Crystal record: Zr3CN2 (Cm)

Zr3CN2 was modelled from Nb3CN2 (Cm; itself made from NbN by substitution) by replacing Nb by Zr.

The geometry is from r2SCAN (our DFT code, 500 eV cutoff) under symmetry constraints. Values from PBEsol (our DFT code) follow a separate relaxation.

Computing times, on virtual CPUs of a shared AMD EPYC server
Method | k-points | One run
r2SCAN (our DFT code) | 13×13×6 | 2.2 min on 1 CPU
PBEsol (our DFT code) | 13×13×6 | 68 s on 1 CPU
TPSS (VASP) | 13×13×6 | not given
HSE06 (our DFT code) | 11×11×5 | 72 s on 4 CPUs
One run is the wall time to compute the 6-atom cell from scratch, at fixed geometry with those k-points, plus any analysis of its bands, orbitals and charges, which differs between methods.

The formation energy's elemental references include diamond-cubic C. The plasma energy is the unscreened one, from the bands' slopes on the Fermi surface, which was sampled on a fine grid of its own, and not on the k-mesh. It is not the plasmon's energy, which is shifted by transitions between bands. Among metals that have been measured, Drude fits to optical data mostly come within 10% of such values for simple and noble metals. They are up to about 40% lower for transition metals and their compounds, and lower still for strongly correlated ones. The mean over directions is a root mean square. The resistivity is only the part that phonons cause in a perfect, ordered crystal, by the Boltzmann equation with harmonic phonons and no thermal expansion. In tests, half of 74 compounds measured 1.1 to 2 times r2SCAN's value, or 1.2 to 2.1 times PBEsol's, in part from their defects. A quarter measured more, carbides often several times as much, and a few about a third less than was computed. With a mean free path under about 3 nm a real metal's resistivity begins to saturate. That is left out, and may be why PBEsol puts titanium's and vanadium's about 25% high. Vanadium's is 60% high in r2SCAN, which makes its coupling too strong. The mean over directions is the inverse of the mean conductivity, and is near a polycrystal's value.

The crystal is monoclinic (Cm). Its primitive cell in POSCAR format:
Zr3CN2
1.0
3.9857 -1.5924 -0.1274
3.9857 1.5924 -0.1274
-1.4725 0 6.0662
C N Zr
1 2 3
Direct
0.2253 0.2253 0.5528
0.8852 0.8852 0.216
0.5566 0.5566 0.8975
0.6126 0.6126 0.2779
0.9431 0.9431 0.61
0.2773 0.2773 0.9458

Property | r2SCAN | PBEsol
Formation energy (eV/atom) | −1.154 | −1.103
Volume per atom (Å³) | 12.73 | 12.44
Resistivity from phonons at 300 K (mean over directions), in μΩ cm | 95.3 | 79.7
Drude plasma energy (mean over directions), in eV | 3.39 | 3.39

It has no band gap in r2SCAN, and the states at the Fermi level are mainly Zr d. It has none in HSE06 either.

At 0 K, r2SCAN finds no imaginary vibration in a supercell of 300 atoms.